Relaxed structures: Sc3GaC

One point defect at a time was put into Sc3GaC: Ga vacancy; Sc-on-Ga antisite. The perfect cell has 35 atoms. Its lattice was held, and the atoms relaxed.

A neutral Ga vacancy in Sc3GaC (Pm-3m), 35-atom cell, relaxed in PBE (VASP):
{"group": "R-3", "cell": {"a": 16.774, "c": 7.765}, "sites": [["C", "3b", 0, 0, 0.5], ["C", "18f", 0.0474, 0.237, 0.1661], ["Ga", "18f", 0.0472, 0.2364, 0.6695], ["Sc", "9e", 0, 0.5, 0], ["Sc", "18f", 0.0246, 0.6204, 0.3299], ["Sc", "18f", 0.0252, 0.1223, 0.3405], ["Sc", "18f", 0.0743, 0.8533, 0.998]]}

A neutral Sc-on-Ga antisite in Sc3GaC (Pm-3m), 35-atom cell, relaxed in PBE (VASP):
{"group": "R-3", "cell": {"a": 16.774, "c": 7.765}, "sites": [["C", "3b", 0, 0, 0.5], ["C", "18f", 0.0477, 0.2386, 0.1671], ["Ga", "18f", 0.0471, 0.2373, 0.6689], ["Sc", "3a", 0, 0, 0], ["Sc", "9e", 0, 0.5, 0], ["Sc", "18f", 0.0248, 0.1212, 0.3379], ["Sc", "18f", 0.0252, 0.6218, 0.3271], ["Sc", "18f", 0.0746, 0.8536, 0.997]]}
